Relaxed structures: InBiS2

Biaxial strain was applied to InBiS2 in the (0001) plane. Positive strain is tensile. Indices refer to the conventional cell of the ordered crystal (R-3m). The atoms and the rest of the lattice relaxed, so that the only stress is the imposed one.

InBiS2 (R-3m), unstable to distortion according to a learned potential, relaxed in r2SCAN (VASP):
{"group": "R-3m", "cell": {"a": 3.753, "c": 25.347}, "sites": [["Bi", "3a", 0, 0, 0], ["In", "3b", 0, 0, 0.5], ["S", "6c", 0, 0, 0.1093]]}

InBiS2 (R-3m), unstable to distortion according to a learned potential, relaxed in PBEsol (GPAW):
{"group": "R-3m", "cell": {"a": 3.715, "c": 25.199}, "sites": [["Bi", "3a", 0, 0, 0], ["In", "3b", 0, 0, 0.5], ["S", "6c", 0, 0, 0.1088]]}

InBiS2 (R-3m), unstable to distortion according to a learned potential, relaxed in optPBE-vdW (VASP):
{"group": "R-3m", "cell": {"a": 3.799, "c": 25.612}, "sites": [["Bi", "3a", 0, 0, 0], ["In", "3b", 0, 0, 0.5], ["S", "6c", 0, 0, 0.1091]]}

InBiS2 (R-3m), unstable to distortion according to a learned potential, relaxed in WC (SIESTA):
{"group": "R-3m", "cell": {"a": 3.752, "c": 25.42}, "sites": [["Bi", "3a", 0, 0, 0], ["In", "3b", 0, 0, 0.5], ["S", "6c", 0, 0, 0.1089]]}

InBiS2 (R-3m), +0.8% biaxial strain in the (0001) plane, relaxed in r2SCAN (VASP):
{"group": "R-3m", "cell": {"a": 3.783, "c": 25.285}, "sites": [["Bi", "3a", 0, 0, 0], ["In", "3b", 0, 0, 0.5], ["S", "6c", 0, 0, 0.1096]]}

InBiS2 (R-3m), +0.8% biaxial strain in the (0001) plane, relaxed in PBEsol (GPAW):
{"group": "R-3m", "cell": {"a": 3.744, "c": 25.135}, "sites": [["Bi", "3a", 0, 0, 0], ["In", "3b", 0, 0, 0.5], ["S", "6c", 0, 0, 0.1091]]}

InBiS2 (R-3m), +0.8% biaxial strain in the (0001) plane, relaxed in optPBE-vdW (VASP):
{"group": "R-3m", "cell": {"a": 3.829, "c": 25.552}, "sites": [["Bi", "3a", 0, 0, 0], ["In", "3b", 0, 0, 0.5], ["S", "6c", 0, 0, 0.1094]]}

InBiS2 (R-3m), +0.8% biaxial strain in the (0001) plane, relaxed in WC (SIESTA):
{"group": "R-3m", "cell": {"a": 3.782, "c": 25.356}, "sites": [["Bi", "3a", 0, 0, 0], ["In", "3b", 0, 0, 0.5], ["S", "6c", 0, 0, 0.1093]]}

InBiS2 (R-3m), +1.6% biaxial strain in the (0001) plane, relaxed in r2SCAN (VASP):
{"group": "R-3m", "cell": {"a": 3.813, "c": 25.223}, "sites": [["Bi", "3a", 0, 0, 0], ["In", "3b", 0, 0, 0.5], ["S", "6c", 0, 0, 0.1099]]}

InBiS2 (R-3m), +1.6% biaxial strain in the (0001) plane, relaxed in PBEsol (GPAW):
{"group": "R-3m", "cell": {"a": 3.774, "c": 25.07}, "sites": [["Bi", "3a", 0, 0, 0], ["In", "3b", 0, 0, 0.5], ["S", "6c", 0, 0, 0.1095]]}

InBiS2 (R-3m), +1.6% biaxial strain in the (0001) plane, relaxed in optPBE-vdW (VASP):
{"group": "R-3m", "cell": {"a": 3.86, "c": 25.491}, "sites": [["Bi", "3a", 0, 0, 0], ["In", "3b", 0, 0, 0.5], ["S", "6c", 0, 0, 0.1097]]}

InBiS2 (R-3m), +1.6% biaxial strain in the (0001) plane, relaxed in WC (SIESTA):
{"group": "R-3m", "cell": {"a": 3.812, "c": 25.291}, "sites": [["Bi", "3a", 0, 0, 0], ["In", "3b", 0, 0, 0.5], ["S", "6c", 0, 0, 0.1096]]}

InBiS2 (R-3m), +2.4% biaxial strain in the (0001) plane, relaxed in r2SCAN (VASP):
{"group": "R-3m", "cell": {"a": 3.843, "c": 25.161}, "sites": [["Bi", "3a", 0, 0, 0], ["In", "3b", 0, 0, 0.5], ["S", "6c", 0, 0, 0.1102]]}

InBiS2 (R-3m), +2.4% biaxial strain in the (0001) plane, relaxed in PBEsol (GPAW):
{"group": "R-3m", "cell": {"a": 3.804, "c": 25.005}, "sites": [["Bi", "3a", 0, 0, 0], ["In", "3b", 0, 0, 0.5], ["S", "6c", 0, 0, 0.1098]]}

InBiS2 (R-3m), +2.4% biaxial strain in the (0001) plane, relaxed in optPBE-vdW (VASP):
{"group": "R-3m", "cell": {"a": 3.89, "c": 25.43}, "sites": [["Bi", "3a", 0, 0, 0], ["In", "3b", 0, 0, 0.5], ["S", "6c", 0, 0, 0.11]]}

InBiS2 (R-3m), +2.4% biaxial strain in the (0001) plane, relaxed in WC (SIESTA):
{"group": "R-3m", "cell": {"a": 3.842, "c": 25.226}, "sites": [["Bi", "3a", 0, 0, 0], ["In", "3b", 0, 0, 0.5], ["S", "6c", 0, 0, 0.1099]]}

InBiS2 (R-3m), +2.4% biaxial strain in the (0001) plane, other dimensions held, relaxed in r2SCAN (VASP):
{"group": "R-3m", "cell": {"a": 3.843, "c": 25.347}, "sites": [["Bi", "3a", 0, 0, 0], ["In", "3b", 0, 0, 0.5], ["S", "6c", 0, 0, 0.1102]]}

InBiS2 (R-3m), +2.4% biaxial strain in the (0001) plane, other dimensions held, relaxed in PBEsol (GPAW):
{"group": "R-3m", "cell": {"a": 3.804, "c": 25.2}, "sites": [["Bi", "3a", 0, 0, 0], ["In", "3b", 0, 0, 0.5], ["S", "6c", 0, 0, 0.1098]]}

InBiS2 (R-3m), +2.4% biaxial strain in the (0001) plane, other dimensions held, relaxed in optPBE-vdW (VASP):
{"group": "R-3m", "cell": {"a": 3.89, "c": 25.612}, "sites": [["Bi", "3a", 0, 0, 0], ["In", "3b", 0, 0, 0.5], ["S", "6c", 0, 0, 0.1099]]}

InBiS2 (R-3m), +2.4% biaxial strain in the (0001) plane, other dimensions held, relaxed in WC (SIESTA):
{"group": "R-3m", "cell": {"a": 3.842, "c": 25.42}, "sites": [["Bi", "3a", 0, 0, 0], ["In", "3b", 0, 0, 0.5], ["S", "6c", 0, 0, 0.1099]]}
